Relaxed structures: RbK2ReO4

Biaxial strain was applied to RbK2ReO4 in the (001) plane. Positive strain is tensile. The atoms and the rest of the lattice relaxed, so that the only stress is the imposed one.

RbK2ReO4 (I-4), relaxed in HSE06:
{"group": "I-4", "cell": {"a": 6.277, "c": 8.077}, "sites": [["K", "2b", 0, 0, 0.5], ["K", "2d", 0, 0.5, 0.75], ["O", "8g", 0.1862, 0.7087, 0.3037], ["Rb", "2a", 0, 0, 0], ["Re", "2c", 0, 0.5, 0.25]]}

RbK2ReO4 (I-4), relaxed in r2SCAN+rVV10:
{"group": "I-4", "cell": {"a": 6.27, "c": 7.633}, "sites": [["K", "2b", 0, 0, 0.5], ["K", "2d", 0, 0.5, 0.75], ["O", "8g", 0.1905, 0.7107, 0.2985], ["Rb", "2a", 0, 0, 0], ["Re", "2c", 0, 0.5, 0.25]]}

RbK2ReO4 (I-4), relaxed in LC-ωPBE:
{"group": "I-4", "cell": {"a": 6.294, "c": 7.92}, "sites": [["K", "2b", 0, 0, 0.5], ["K", "2d", 0, 0.5, 0.75], ["O", "8g", 0.1865, 0.7072, 0.3024], ["Rb", "2a", 0, 0, 0], ["Re", "2c", 0, 0.5, 0.25]]}

RbK2ReO4 (I-4), -1.6% biaxial strain in the (001) plane, relaxed in HSE06:
{"group": "I-4", "cell": {"a": 6.176, "c": 8.303}, "sites": [["K", "2b", 0, 0, 0.5], ["K", "2d", 0, 0.5, 0.75], ["O", "8g", 0.188, 0.7116, 0.3046], ["Rb", "2a", 0, 0, 0], ["Re", "2c", 0, 0.5, 0.25]]}

RbK2ReO4 (I-4), -1.6% biaxial strain in the (001) plane, relaxed in PBEsol:
{"group": "I-4", "cell": {"a": 6.144, "c": 8.103}, "sites": [["K", "2b", 0, 0, 0.5], ["K", "2d", 0, 0.5, 0.75], ["O", "8g", 0.1911, 0.7139, 0.3034], ["Rb", "2a", 0, 0, 0], ["Re", "2c", 0, 0.5, 0.25]]}

RbK2ReO4 (I-4), -1.6% biaxial strain in the (001) plane, relaxed in r2SCAN:
{"group": "I-4", "cell": {"a": 6.184, "c": 8.051}, "sites": [["K", "2b", 0, 0, 0.5], ["K", "2d", 0, 0.5, 0.75], ["O", "8g", 0.1905, 0.713, 0.3019], ["Rb", "2a", 0, 0, 0], ["Re", "2c", 0, 0.5, 0.25]]}

RbK2ReO4 (I-4), -1.6% biaxial strain in the (001) plane, relaxed in r2SCAN+rVV10:
{"group": "I-4", "cell": {"a": 6.169, "c": 7.836}, "sites": [["K", "2b", 0, 0, 0.5], ["K", "2d", 0, 0.5, 0.75], ["O", "8g", 0.192, 0.7136, 0.3002], ["Rb", "2a", 0, 0, 0], ["Re", "2c", 0, 0.5, 0.25]]}

RbK2ReO4 (I-4), -1.6% biaxial strain in the (001) plane, relaxed in LC-ωPBE:
{"group": "I-4", "cell": {"a": 6.193, "c": 8.13}, "sites": [["K", "2b", 0, 0, 0.5], ["K", "2d", 0, 0.5, 0.75], ["O", "8g", 0.1883, 0.7101, 0.3032], ["Rb", "2a", 0, 0, 0], ["Re", "2c", 0, 0.5, 0.25]]}

RbK2ReO4 (I-4), -0.8% biaxial strain in the (001) plane, relaxed in HSE06:
{"group": "I-4", "cell": {"a": 6.226, "c": 8.187}, "sites": [["K", "2b", 0, 0, 0.5], ["K", "2d", 0, 0.5, 0.75], ["O", "8g", 0.1872, 0.7101, 0.304], ["Rb", "2a", 0, 0, 0], ["Re", "2c", 0, 0.5, 0.25]]}

RbK2ReO4 (I-4), -0.8% biaxial strain in the (001) plane, relaxed in PBEsol:
{"group": "I-4", "cell": {"a": 6.194, "c": 7.986}, "sites": [["K", "2b", 0, 0, 0.5], ["K", "2d", 0, 0.5, 0.75], ["O", "8g", 0.1904, 0.7124, 0.3029], ["Rb", "2a", 0, 0, 0], ["Re", "2c", 0, 0.5, 0.25]]}

RbK2ReO4 (I-4), -0.8% biaxial strain in the (001) plane, relaxed in r2SCAN:
{"group": "I-4", "cell": {"a": 6.235, "c": 7.938}, "sites": [["K", "2b", 0, 0, 0.5], ["K", "2d", 0, 0.5, 0.75], ["O", "8g", 0.1898, 0.7115, 0.3011], ["Rb", "2a", 0, 0, 0], ["Re", "2c", 0, 0.5, 0.25]]}

RbK2ReO4 (I-4), -0.8% biaxial strain in the (001) plane, relaxed in r2SCAN+rVV10:
{"group": "I-4", "cell": {"a": 6.22, "c": 7.732}, "sites": [["K", "2b", 0, 0, 0.5], ["K", "2d", 0, 0.5, 0.75], ["O", "8g", 0.1911, 0.7123, 0.2995], ["Rb", "2a", 0, 0, 0], ["Re", "2c", 0, 0.5, 0.25]]}

RbK2ReO4 (I-4), -0.8% biaxial strain in the (001) plane, relaxed in LC-ωPBE:
{"group": "I-4", "cell": {"a": 6.243, "c": 8.023}, "sites": [["K", "2b", 0, 0, 0.5], ["K", "2d", 0, 0.5, 0.75], ["O", "8g", 0.1872, 0.7088, 0.3028], ["Rb", "2a", 0, 0, 0], ["Re", "2c", 0, 0.5, 0.25]]}

RbK2ReO4 (I-4), +0.8% biaxial strain in the (001) plane, relaxed in HSE06:
{"group": "I-4", "cell": {"a": 6.326, "c": 7.976}, "sites": [["K", "2b", 0, 0, 0.5], ["K", "2d", 0, 0.5, 0.75], ["O", "8g", 0.1853, 0.7073, 0.3034], ["Rb", "2a", 0, 0, 0], ["Re", "2c", 0, 0.5, 0.25]]}

RbK2ReO4 (I-4), +0.8% biaxial strain in the (001) plane, relaxed in PBEsol:
{"group": "I-4", "cell": {"a": 6.293, "c": 7.777}, "sites": [["K", "2b", 0, 0, 0.5], ["K", "2d", 0, 0.5, 0.75], ["O", "8g", 0.1886, 0.7097, 0.3015], ["Rb", "2a", 0, 0, 0], ["Re", "2c", 0, 0.5, 0.25]]}

RbK2ReO4 (I-4), +0.8% biaxial strain in the (001) plane, relaxed in r2SCAN:
{"group": "I-4", "cell": {"a": 6.335, "c": 7.742}, "sites": [["K", "2b", 0, 0, 0.5], ["K", "2d", 0, 0.5, 0.75], ["O", "8g", 0.1878, 0.7087, 0.3001], ["Rb", "2a", 0, 0, 0], ["Re", "2c", 0, 0.5, 0.25]]}

RbK2ReO4 (I-4), +0.8% biaxial strain in the (001) plane, relaxed in r2SCAN+rVV10:
{"group": "I-4", "cell": {"a": 6.32, "c": 7.549}, "sites": [["K", "2b", 0, 0, 0.5], ["K", "2d", 0, 0.5, 0.75], ["O", "8g", 0.1893, 0.7093, 0.2983], ["Rb", "2a", 0, 0, 0], ["Re", "2c", 0, 0.5, 0.25]]}

RbK2ReO4 (I-4), +0.8% biaxial strain in the (001) plane, relaxed in LC-ωPBE:
{"group": "I-4", "cell": {"a": 6.344, "c": 7.831}, "sites": [["K", "2b", 0, 0, 0.5], ["K", "2d", 0, 0.5, 0.75], ["O", "8g", 0.1854, 0.7056, 0.3024], ["Rb", "2a", 0, 0, 0], ["Re", "2c", 0, 0.5, 0.25]]}

RbK2ReO4 (I-4), +1.6% biaxial strain in the (001) plane, relaxed in HSE06:
{"group": "I-4", "cell": {"a": 6.376, "c": 7.879}, "sites": [["K", "2b", 0, 0, 0.5], ["K", "2d", 0, 0.5, 0.75], ["O", "8g", 0.1842, 0.7059, 0.3031], ["Rb", "2a", 0, 0, 0], ["Re", "2c", 0, 0.5, 0.25]]}

RbK2ReO4 (I-4), +1.6% biaxial strain in the (001) plane, relaxed in PBEsol:
{"group": "I-4", "cell": {"a": 6.343, "c": 7.688}, "sites": [["K", "2b", 0, 0, 0.5], ["K", "2d", 0, 0.5, 0.75], ["O", "8g", 0.1875, 0.7083, 0.3013], ["Rb", "2a", 0, 0, 0], ["Re", "2c", 0, 0.5, 0.25]]}

RbK2ReO4 (I-4), +1.6% biaxial strain in the (001) plane, relaxed in r2SCAN:
{"group": "I-4", "cell": {"a": 6.385, "c": 7.657}, "sites": [["K", "2b", 0, 0, 0.5], ["K", "2d", 0, 0.5, 0.75], ["O", "8g", 0.1867, 0.7073, 0.2998], ["Rb", "2a", 0, 0, 0], ["Re", "2c", 0, 0.5, 0.25]]}

RbK2ReO4 (I-4), +1.6% biaxial strain in the (001) plane, relaxed in r2SCAN+rVV10:
{"group": "I-4", "cell": {"a": 6.37, "c": 7.466}, "sites": [["K", "2b", 0, 0, 0.5], ["K", "2d", 0, 0.5, 0.75], ["O", "8g", 0.1883, 0.7078, 0.2977], ["Rb", "2a", 0, 0, 0], ["Re", "2c", 0, 0.5, 0.25]]}

RbK2ReO4 (I-4), +1.6% biaxial strain in the (001) plane, relaxed in LC-ωPBE:
{"group": "I-4", "cell": {"a": 6.394, "c": 7.746}, "sites": [["K", "2b", 0, 0, 0.5], ["K", "2d", 0, 0.5, 0.75], ["O", "8g", 0.1842, 0.7041, 0.3025], ["Rb", "2a", 0, 0, 0], ["Re", "2c", 0, 0.5, 0.25]]}

RbK2ReO4 (I-4), +1.6% biaxial strain in the (001) plane, other dimensions held, relaxed in HSE06:
{"group": "I-4", "cell": {"a": 6.376, "c": 8.082}, "sites": [["K", "2b", 0, 0, 0.5], ["K", "2d", 0, 0.5, 0.75], ["O", "8g", 0.1834, 0.7057, 0.3042], ["Rb", "2a", 0, 0, 0], ["Re", "2c", 0, 0.5, 0.25]]}

RbK2ReO4 (I-4), +1.6% biaxial strain in the (001) plane, other dimensions held, relaxed in PBEsol:
{"group": "I-4", "cell": {"a": 6.343, "c": 7.876}, "sites": [["K", "2b", 0, 0, 0.5], ["K", "2d", 0, 0.5, 0.75], ["O", "8g", 0.1866, 0.7082, 0.3024], ["Rb", "2a", 0, 0, 0], ["Re", "2c", 0, 0.5, 0.25]]}

RbK2ReO4 (I-4), +1.6% biaxial strain in the (001) plane, other dimensions held, relaxed in r2SCAN:
{"group": "I-4", "cell": {"a": 6.385, "c": 7.837}, "sites": [["K", "2b", 0, 0, 0.5], ["K", "2d", 0, 0.5, 0.75], ["O", "8g", 0.1859, 0.7072, 0.301], ["Rb", "2a", 0, 0, 0], ["Re", "2c", 0, 0.5, 0.25]]}

RbK2ReO4 (I-4), +1.6% biaxial strain in the (001) plane, other dimensions held, relaxed in r2SCAN+rVV10:
{"group": "I-4", "cell": {"a": 6.37, "c": 7.633}, "sites": [["K", "2b", 0, 0, 0.5], ["K", "2d", 0, 0.5, 0.75], ["O", "8g", 0.1875, 0.7078, 0.2992], ["Rb", "2a", 0, 0, 0], ["Re", "2c", 0, 0.5, 0.25]]}

RbK2ReO4 (I-4), +1.6% biaxial strain in the (001) plane, other dimensions held, relaxed in LC-ωPBE:
{"group": "I-4", "cell": {"a": 6.394, "c": 7.922}, "sites": [["K", "2b", 0, 0, 0.5], ["K", "2d", 0, 0.5, 0.75], ["O", "8g", 0.1836, 0.7041, 0.3031], ["Rb", "2a", 0, 0, 0], ["Re", "2c", 0, 0.5, 0.25]]}
